Zr2Cr2Ni2Si5 (Ibam)

The starting structure is that of Cr4Zr2Si5 (Ibam), with the Cr on one of its sites replaced by Ni.

VASP relaxed the atoms and the lattice in PBE, with PBE PAW potentials (Si, Cr_pv, Ni_pv, Zr_sv), a 520 eV cutoff, Gaussian smearing of 0.1 eV and 5×5×5 k-points along the computed cell's own vectors. The spins are collinear and spin–orbit coupling is left out, so no moment has an orbital part. An atom's moment is the part within a sphere round it, so the atoms' moments needn't add up to the cell's.

Computing times, on virtual CPUs of a shared Intel Xeon server
Method | k-points | Work | Runs | Total CPU time
PBE (VASP) | 5×5×5 | 1 cell of 22 atoms, relaxed | 5 | 8.3 h
A total includes any relaxation, mostly from another method's geometry, and further runs for band edges, spin states, other properties or references, whose cells and meshes can differ.

A machine-learned potential finds that the relaxed structure, once disturbed, distorts and gains about 5 meV per atom or more. The PBE formation energy is against the pure elements, each relaxed by the same method, and has no fitted corrections. In a test on known compounds, such values lay typically 0.05 eV per atom from measured enthalpies, and over 0.18 in one case of ten. It doesn't show whether the crystal is stable against other compounds.

The crystal is orthorhombic (Ibam). Its 22-atom cell in extended XYZ format, in Å:
22
Lattice="0 0 5.1092 7.4711 0 0 -3.7356 7.9839 2.5546" pbc="T T T"
Si 0 0 1.277
Si 0 0 3.832
Si 1.554 3.33 2.555
Si 2.182 4.654 5.109
Si 0.49 6.918 2.555
Si 3.245 1.065 5.109
Si 4.226 1.065 2.555
Si -0.49 6.918 5.109
Si -1.554 3.33 5.109
Si 5.289 4.654 2.555
Cr 3.736 3.057 3.832
Cr 0 4.926 6.387
Cr 0 4.926 3.832
Cr 3.736 3.057 1.277
Ni 1.865 0.895 2.555
Ni 1.871 7.089 5.109
Ni -1.871 7.089 2.555
Ni 5.607 0.895 5.109
Zr 2.821 5.717 2.555
Zr 0.915 2.267 5.109
Zr -0.915 2.267 2.555
Zr 4.65 5.717 5.109

Spin moments in μB, in the same order of atoms:
PBE: 0.00 0.00 0.00 0.00 0.00 0.00 0.00 0.00 0.00 0.00 0.00 0.00 0.00 0.00 0.00 0.00 0.00 0.00 0.00 0.00 0.00 0.00

Net spin moment of the 22-atom cell: PBE gives 0.00 μB
Formation energy: PBE gives −0.527 eV/atom
Volume: PBE gives 13.85 Å³ per atom

In PBE the state given has no atom with a moment of 0.1 μB or more, and no gap or one of under 0.1 eV. Its spins started with sizes of 3 μB on Cr and 1.5 μB on Ni. The crystal was first relaxed from a start with parallel spins, and two other patterns of signs were then tried at that geometry. Both ended with much the same moments as the first. An order that wasn't tried may lie lower. The relaxation kept the symmetry of the atoms and their starting spins. Any distortions of under 0.02 Å were then averaged out.